Crystal record: WVP2Br2 (P-6m2)

WVP2Br2 was derived from WMoP2I2 (P-6m2; itself made from WSe2 by substitution) by replacing I by Br, then replacing Mo by V.

How was it computed?
VASP relaxed the cell in rev-vdW-DF2, with PBE PAW potentials (P, V_sv, Br, W_sv), a 500 eV cutoff, Gaussian smearing of 0.1 eV.

Computing times, on virtual CPUs of a shared server
Method | k-points | One run
rev-vdW-DF2 (VASP) | 15×15×3 | 2.2 min on 2 CPUs
One run is the wall time to compute the 6-atom cell from scratch, at fixed geometry with those k-points, plus any analysis of its bands, orbitals and charges, which differs between methods.

A machine-learned potential finds that this structure, once disturbed, distorts and gains at least 132 meV per atom. The density of states is a broadened average over interpolated bands, and can be 20% or more from the value at the Fermi level itself. The properties listed below are for a state without spin. A further run found that under rev-vdW-DF2 a magnetic state lies lower, so the missing moment comes from the set-up and isn't that functional's prediction. The formation energy's elemental references include the Br2 molecule and orthorhombic P.

Where are the atoms?
The crystal is hexagonal (P-6m2). Its primitive cell in extended XYZ format, in Å:
6
Lattice="3.232 0 0 -1.616 2.799 0 0 0 12.3439" pbc="T T T"
P 0 1.866 7.787
P 0 1.866 4.556
V 0 1.866 0
Br 1.616 0.933 1.706
Br 1.616 0.933 10.638
W 1.616 0.933 6.172

What does the calculation predict?
Formation energy (eV/atom): rev-vdW-DF2 gives −0.318
Volume per atom (Å³): rev-vdW-DF2 gives 18.61
Density of states at E_F (states/eV per atom): rev-vdW-DF2 gives 0.89

It has no band gap in rev-vdW-DF2, and the states at the Fermi level are mainly V d and W d.